Relaxed structures: FeCo8

A uniaxial stress strained FeCo8 along [100]. Positive strain is tensile. Indices refer to the conventional cell of the ordered crystal (I4/mmm). On the cubic axes of the simpler crystal in which Fe and Co aren't told apart, [100] is of the type <110>. The atoms and the rest of the lattice relaxed, so that the only stress is the imposed one.

FeCo8 (I4/mmm), -2% uniaxial strain along [100], spin-polarized, relaxed in PBEsol (VASP):
{"group": "Immm", "cell": {"a": 3.51, "b": 7.232, "c": 7.373}, "sites": [["Co", "4g", 0, 0.3352, 0], ["Co", "4i", 0, 0, 0.3365], ["Co", "8l", 0, 0.3315, 0.3306], ["Fe", "2a", 0, 0, 0]]}

FeCo8 (I4/mmm), -1% uniaxial strain along [100], spin-polarized, relaxed in PBEsol (VASP):
{"group": "Immm", "cell": {"a": 3.488, "b": 7.306, "c": 7.376}, "sites": [["Co", "4g", 0, 0.3355, 0], ["Co", "4i", 0, 0, 0.3362], ["Co", "8l", 0, 0.3312, 0.3308], ["Fe", "2a", 0, 0, 0]]}

FeCo8 (I4/mmm), +1% uniaxial strain along [100], spin-polarized, relaxed in PBEsol (VASP):
{"group": "Immm", "cell": {"a": 3.443, "b": 7.384, "c": 7.453}, "sites": [["Co", "4g", 0, 0.3357, 0], ["Co", "4i", 0, 0, 0.3363], ["Co", "8l", 0, 0.3311, 0.3307], ["Fe", "2a", 0, 0, 0]]}

FeCo8 (I4/mmm), +2% uniaxial strain along [100], spin-polarized, relaxed in PBEsol (VASP):
{"group": "Immm", "cell": {"a": 3.42, "b": 7.39, "c": 7.527}, "sites": [["Co", "4g", 0, 0.3354, 0], ["Co", "4i", 0, 0, 0.3367], ["Co", "8l", 0, 0.3313, 0.3305], ["Fe", "2a", 0, 0, 0]]}

FeCo8 (I4/mmm), +2% uniaxial strain along [100], other dimensions held, spin-polarized, relaxed in PBEsol (VASP):
{"group": "Immm", "cell": {"a": 3.466, "b": 7.379, "c": 7.527}, "sites": [["Co", "4g", 0, 0.3355, 0], ["Co", "4i", 0, 0, 0.3369], ["Co", "8l", 0, 0.3312, 0.3303], ["Fe", "2a", 0, 0, 0]]}
